Relaxed structures: Hf2PbC

In Hf2PbC, one C atom in 8 was replaced by N, Si or P. All runs used one cell of 32 atoms, in which the atoms and the lattice relaxed.

Hf2PbC (P63/mmc), relaxed in HSE06:
{"group": "P6_3/mmc", "cell": {"a": 3.369, "c": 14.567}, "sites": [["C", "2a", 0, 0, 0], ["Hf", "4f", "1/3", "2/3", 0.582], ["Pb", "2c", "1/3", "2/3", 0.25]]}

N substituting for C in Hf2PbC (P63/mmc), 1 in 8, relaxed in r2SCAN:
{"group": "P-3m1", "cell": {"a": 6.734, "c": 14.535}, "sites": [["C", "1b", 0, 0, 0.5], ["C", "3e", 0, 0.5, 0], ["C", "3f", 0, 0.5, 0.5], ["Hf", "2d", "1/3", "2/3", 0.0825], ["Hf", "2d", "1/3", "2/3", 0.4177], ["Hf", "6i", 0.1667, 0.3334, 0.9184], ["Hf", "6i", 0.1667, 0.3335, 0.5822], ["N", "1a", 0, 0, 0], ["Pb", "2d", "1/3", "2/3", 0.7509], ["Pb", "6i", 0.1665, 0.3329, 0.2498]]}

N substituting for C in Hf2PbC (P63/mmc), 1 in 8, relaxed in PBEsol:
{"group": "P-3m1", "cell": {"a": 6.672, "c": 14.492}, "sites": [["C", "1b", 0, 0, 0.5], ["C", "3e", 0, 0.5, 0], ["C", "3f", 0, 0.5, 0.5], ["Hf", "2d", "1/3", "2/3", 0.0826], ["Hf", "2d", "1/3", "2/3", 0.4175], ["Hf", "6i", 0.1665, 0.3329, 0.9181], ["Hf", "6i", 0.1667, 0.3334, 0.5825], ["N", "1a", 0, 0, 0], ["Pb", "2d", "1/3", "2/3", 0.7509], ["Pb", "6i", 0.1665, 0.333, 0.2498]]}

N substituting for C in Hf2PbC (P63/mmc), 1 in 8, relaxed in HSE06:
{"group": "P-3m1", "cell": {"a": 6.727, "c": 14.546}, "sites": [["C", "1b", 0, 0, 0.5], ["C", "3e", 0, 0.5, 0], ["C", "3f", 0, 0.5, 0.5], ["Hf", "2d", "1/3", "2/3", 0.0824], ["Hf", "2d", "1/3", "2/3", 0.4178], ["Hf", "6i", 0.1667, 0.3335, 0.9184], ["Hf", "6i", 0.1667, 0.3335, 0.5822], ["N", "1a", 0, 0, 0], ["Pb", "2d", "1/3", "2/3", 0.7509], ["Pb", "6i", 0.1665, 0.333, 0.2498]]}

Si substituting for C in Hf2PbC (P63/mmc), 1 in 8, relaxed in r2SCAN:
{"group": "P-3m1", "cell": {"a": 6.834, "c": 14.607}, "sites": [["C", "1b", 0, 0, 0.5], ["C", "3e", 0, 0.5, 0], ["C", "3f", 0, 0.5, 0.5], ["Hf", "2d", "1/3", "2/3", 0.0823], ["Hf", "2d", "1/3", "2/3", 0.4191], ["Hf", "6i", 0.1659, 0.3318, 0.5811], ["Hf", "6i", 0.18, 0.3601, 0.9129], ["Pb", "2d", "1/3", "2/3", 0.7429], ["Pb", "6i", 0.1668, 0.3337, 0.2509], ["Si", "1a", 0, 0, 0]]}

Si substituting for C in Hf2PbC (P63/mmc), 1 in 8, relaxed in PBEsol:
{"group": "P-3m1", "cell": {"a": 6.767, "c": 14.571}, "sites": [["C", "1b", 0, 0, 0.5], ["C", "3e", 0, 0.5, 0], ["C", "3f", 0, 0.5, 0.5], ["Hf", "2d", "1/3", "2/3", 0.0825], ["Hf", "2d", "1/3", "2/3", 0.419], ["Hf", "6i", 0.1659, 0.3319, 0.5812], ["Hf", "6i", 0.18, 0.36, 0.9123], ["Pb", "2d", "1/3", "2/3", 0.7427], ["Pb", "6i", 0.1669, 0.3338, 0.2509], ["Si", "1a", 0, 0, 0]]}

Si substituting for C in Hf2PbC (P63/mmc), 1 in 8, relaxed in HSE06:
{"group": "P-3m1", "cell": {"a": 6.828, "c": 14.616}, "sites": [["C", "1b", 0, 0, 0.5], ["C", "3e", 0, 0.5, 0], ["C", "3f", 0, 0.5, 0.5], ["Hf", "2d", "1/3", "2/3", 0.0822], ["Hf", "2d", "1/3", "2/3", 0.4191], ["Hf", "6i", 0.1659, 0.3319, 0.581], ["Hf", "6i", 0.1799, 0.3597, 0.9129], ["Pb", "2d", "1/3", "2/3", 0.7432], ["Pb", "6i", 0.1667, 0.3333, 0.2508], ["Si", "1a", 0, 0, 0]]}

P substituting for C in Hf2PbC (P63/mmc), 1 in 8, relaxed in r2SCAN:
{"group": "P-3m1", "cell": {"a": 6.811, "c": 14.599}, "sites": [["C", "1b", 0, 0, 0.5], ["C", "3e", 0, 0.5, 0], ["C", "3f", 0, 0.5, 0.5], ["Hf", "2d", "1/3", "2/3", 0.0832], ["Hf", "2d", "1/3", "2/3", 0.4186], ["Hf", "6i", 0.166, 0.332, 0.5813], ["Hf", "6i", 0.1788, 0.3576, 0.9131], ["P", "1a", 0, 0, 0], ["Pb", "2d", "1/3", "2/3", 0.7439], ["Pb", "6i", 0.1667, 0.3333, 0.2508]]}

P substituting for C in Hf2PbC (P63/mmc), 1 in 8, relaxed in PBEsol:
{"group": "P-3m1", "cell": {"a": 6.72, "c": 14.648}, "sites": [["C", "1b", 0, 0, 0.5], ["C", "3e", 0, 0.5, 0], ["C", "3f", 0, 0.5, 0.5], ["Hf", "2d", "1/3", "2/3", 0.0839], ["Hf", "2d", "1/3", "2/3", 0.4186], ["Hf", "6i", 0.166, 0.3321, 0.5814], ["Hf", "6i", 0.1785, 0.357, 0.9119], ["P", "1a", 0, 0, 0], ["Pb", "2d", "1/3", "2/3", 0.7434], ["Pb", "6i", 0.1667, 0.3334, 0.2514]]}

P substituting for C in Hf2PbC (P63/mmc), 1 in 8, relaxed in HSE06:
{"group": "P-3m1", "cell": {"a": 6.809, "c": 14.598}, "sites": [["C", "1b", 0, 0, 0.5], ["C", "3e", 0, 0.5, 0], ["C", "3f", 0, 0.5, 0.5], ["Hf", "2d", "1/3", "2/3", 0.083], ["Hf", "2d", "1/3", "2/3", 0.4186], ["Hf", "6i", 0.166, 0.3321, 0.5813], ["Hf", "6i", 0.1785, 0.357, 0.9134], ["P", "1a", 0, 0, 0], ["Pb", "2d", "1/3", "2/3", 0.7443], ["Pb", "6i", 0.1666, 0.3332, 0.2508]]}
